Relaxed structures: CoPdNi2Si4

The amount of Pt in CoPdNi2Si4 was varied, by putting it in place of one Ni atom (6-fold site) in cells of 32 and 16 atoms. In each cell the atoms and the lattice relaxed.

CoPdNi2Si4 (Pm), relaxed in PBEsol (VASP):
{"group": "Pm", "cell": {"a": 5.292, "b": 3.242, "c": 5.777, "beta": 90.38}, "sites": [["Co", "1a", 0.506, 0, 0.3127], ["Ni", "1b", 0.4887, 0.5, 0.6925], ["Ni", "1b", 0.9964, 0.5, 0.8019], ["Pd", "1a", 0.0074, 0, 0.1856], ["Si", "1a", 0.1898, 0, 0.5816], ["Si", "1a", 0.6731, 0, 0.9173], ["Si", "1b", 0.3388, 0.5, 0.0742], ["Si", "1b", 0.7999, 0.5, 0.4341]]}

Pt substituting for Ni (6-fold site) in CoPdNi2Si4 (Pm), 12.5% Pt, relaxed in r2SCAN (VASP):
32
Lattice="-5.2842 0 5.8014 5.3157 0 5.8306 -5.2999 6.6094 -0.0146" pbc="T T T"
Ni -2.699 1.652 1.772
Ni -2.701 4.93 1.784
Si -4.28 3.308 2.419
Si -4.329 6.561 2.443
Si -1.105 1.652 3.311
Si -6.327 4.944 3.266
Si -1.027 4.97 3.28
Co -2.609 3.394 3.99
Co -7.909 6.52 3.975
Co -2.613 6.539 4.018
Pd 0.047 0.03 4.725
Pd -5.244 3.307 4.728
Pd 0.047 3.275 4.725
Si -3.46 1.652 5.233
Si 1.837 1.652 5.362
Si -8.812 4.937 5.399
Si -3.512 4.977 5.413
Si -1.726 3.401 6.232
Si -7.026 6.513 6.217
Si 3.575 0.008 6.304
Si -7.025 3.297 6.275
Ni -5.323 1.652 6.975
Ni 0.051 1.652 6.995
Ni 0 4.943 6.975
Ni -5.3 4.971 6.961
Pt -2.658 1.652 7.573
Ni -2.685 4.984 7.6
Si -4.264 6.606 8.235
Si -4.313 3.353 8.259
Si -0.996 1.652 9.194
Co -2.597 3.375 9.834
Pd -5.228 6.607 10.544

Pt substituting for Ni (6-fold site) in CoPdNi2Si4 (Pm), 12.5% Pt, relaxed in PBEsol (VASP):
32
Lattice="-5.324 0 5.7974 5.3507 0 5.822 -5.3374 6.5028 -0.0123" pbc="T T T"
Ni -2.735 1.626 1.772
Ni -2.721 4.851 1.791
Si -4.315 3.256 2.427
Si -4.359 6.451 2.449
Si -1.143 1.626 3.305
Si -6.353 4.863 3.259
Si -1.016 4.891 3.272
Co -2.628 3.387 3.982
Co -7.965 6.367 3.97
Co -2.629 6.389 4.005
Pd 0.052 0.056 4.726
Pd -5.274 3.232 4.736
Pd 0.052 3.195 4.726
Si -3.469 1.626 5.207
Si 1.858 1.626 5.336
Si -8.904 4.855 5.417
Si -3.566 4.9 5.429
Si -1.725 3.351 6.222
Si -7.063 6.403 6.21
Si 3.614 0.007 6.299
Si -7.061 3.244 6.274
Ni -5.349 4.89 6.941
Ni -5.361 1.626 6.965
Ni 0.034 1.626 6.98
Ni -0.012 4.864 6.953
Pt -2.687 1.626 7.567
Ni -2.708 4.903 7.6
Si -4.302 6.499 8.236
Si -4.345 3.303 8.259
Si -1.038 1.626 9.191
Co -2.616 3.365 9.815
Pd 0.076 0.019 10.558

Pt substituting for Ni (6-fold site) in CoPdNi2Si4 (Pm), 25% Pt, relaxed in r2SCAN (VASP):
16
Lattice="-5.3116 3.3425 -0.0133 5.3116 3.3425 0.0133 -0.0142 3.3425 -5.8381" pbc="T T T"
Si -1.755 6.601 -5.414
Si 3.557 6.769 -5.401
Ni -0.046 5.014 -4.676
Ni 0.007 8.356 -4.658
Pt 2.624 5.014 -4.052
Ni -2.735 5.014 -4.043
Si 0.963 3.317 -3.374
Si 0.963 6.711 -3.374
Si -1.1 5.014 -2.527
Si 4.312 5.014 -2.437
Co -2.632 3.332 -1.807
Co 2.679 3.353 -1.794
Pd 0.04 3.38 -1.088
Pd 0.04 6.648 -1.088
Si 1.797 1.671 -0.527
Si 1.796 5.014 -0.417

Pt substituting for Ni (6-fold site) in CoPdNi2Si4 (Pm), 25% Pt, relaxed in PBEsol (VASP):
16
Lattice="-5.3143 3.3226 -0.0114 5.3143 3.3226 0.0114 -0.0123 3.3226 -5.8067" pbc="T T T"
Si -1.741 6.561 -5.374
Si 3.573 6.729 -5.363
Ni -0.039 4.984 -4.668
Ni -0.012 8.306 -4.645
Ni -2.747 4.984 -4.012
Pt 2.622 4.984 -4.024
Si 0.961 3.295 -3.362
Si 0.961 6.673 -3.362
Si -1.098 4.984 -2.513
Si 4.31 4.984 -2.41
Co -2.628 3.313 -1.804
Co 2.686 3.332 -1.793
Pd 0.049 3.366 -1.075
Pd 0.049 6.601 -1.075
Si 1.79 1.661 -0.531
Si 1.794 4.984 -0.421
